Trigonal LuTiSeO6 from first principles

This crystal was built from LaTiSO6 (P312; itself made from LaTiTeO6 by substitution) by replacing La by Lu, then replacing S by Se.

VASP relaxed the cell in PBE, with PBE PAW potentials (O, Ti_sv, Se, Lu_3), a 520 eV cutoff, Gaussian smearing of 0.1 eV. A copy was also relaxed with the machine-learned potential MACE-MPA-0.

Computing times, on virtual CPUs of a shared server
Method | k-points | One run
PBE (VASP) | 8×8×7 | 2.8 min on 1 CPU
r2SCAN (VASP) | 8×8×7 | 5.5 min on 2 CPUs
MACE-MPA-0 | n/a | under 1 s on 1 CPU
One run is the wall time to compute the 9-atom cell from scratch, at fixed geometry with those k-points, plus any analysis of its bands, orbitals and charges, which differs between methods.

A machine-learned potential finds that this structure, once disturbed, distorts and gains at least 50 meV per atom. The density of states is a broadened average over interpolated bands, and can be 20% or more from the value at the Fermi level itself. PBE (VASP): With the Lu_3 pseudopotential, Lu's bonds to O and F come out up to about 1% shorter than in all-electron runs with the same functional, and volumes up to 4% smaller. The k-mesh alone can make changes of about 3% in the density of states, so its trend here is hardly resolved.

Formation energy (eV/atom): PBE gives −2.212, MACE-MPA-0 gives −2.382
Volume per atom (Å³): PBE gives 11.89, MACE-MPA-0 gives 12.01
Bulk modulus (GPa): MACE-MPA-0 gives 142
Density of states at E_F (states/eV per atom): PBE gives 0.50

It has no band gap in PBE, and the states at the Fermi level are mainly O p.

At 0 K, MACE-MPA-0 finds it unstable, with imaginary vibration at the zone centre (down to 149i cm⁻¹).

data_LuTiSeO6
_symmetry_space_group_name_H-M 'P312'
_symmetry_Int_Tables_number 149
_cell_length_a 5.095
_cell_length_b 5.095
_cell_length_c 4.759
_cell_angle_alpha 90
_cell_angle_beta 90
_cell_angle_gamma 120
loop_
_atom_site_label
_atom_site_fract_x
_atom_site_fract_y
_atom_site_fract_z
O1 0.3119 0.3395 0.2233
Se1 0.3333 0.6667 0
Ti1 0 0 0
Lu1 0.6667 0.3333 0.5